Relaxed structures: BaTiO3

Biaxial strain was applied to BaTiO3 in the (001) plane. Positive strain is tensile. The atoms and the rest of the lattice relaxed, so that the only stress is the imposed one.

BaTiO3 (P4mm), -1.2% biaxial strain in the (001) plane, relaxed in PBE (VASP):
{"group": "P4mm", "cell": {"a": 3.948, "c": 4.336}, "sites": [["Ba", "1b", 0.5, 0.5, 0.5971], ["O", "1a", 0, 0, 0.5315], ["O", "2c", 0, 0.5, 0.0583], ["Ti", "1a", 0, 0, 0.1147]]}

BaTiO3 (P4mm), -2.4% biaxial strain in the (001) plane, relaxed in PBE (VASP):
{"group": "P4mm", "cell": {"a": 3.9, "c": 4.488}, "sites": [["Ba", "1b", 0.5, 0.5, 0.6086], ["O", "1a", 0, 0, 0.522], ["O", "2c", 0, 0.5, 0.0541], ["Ti", "1a", 0, 0, 0.1212]]}

BaTiO3 (P4mm), -3.6% biaxial strain in the (001) plane, relaxed in PBE (VASP):
{"group": "P4mm", "cell": {"a": 3.852, "c": 4.71}, "sites": [["Ba", "1b", 0.5, 0.5, 0.6272], ["O", "1a", 0, 0, 0.5088], ["O", "2c", 0, 0.5, 0.0477], ["Ti", "1a", 0, 0, 0.1285]]}

BaTiO3 (P4mm), -3.6% biaxial strain in the (001) plane, other dimensions held, relaxed in PBE (VASP):
{"group": "P4mm", "cell": {"a": 3.852, "c": 4.227}, "sites": [["Ba", "1b", 0.5, 0.5, 0.5897], ["O", "1a", 0, 0, 0.5424], ["O", "2c", 0, 0.5, 0.0589], ["Ti", "1a", 0, 0, 0.11]]}
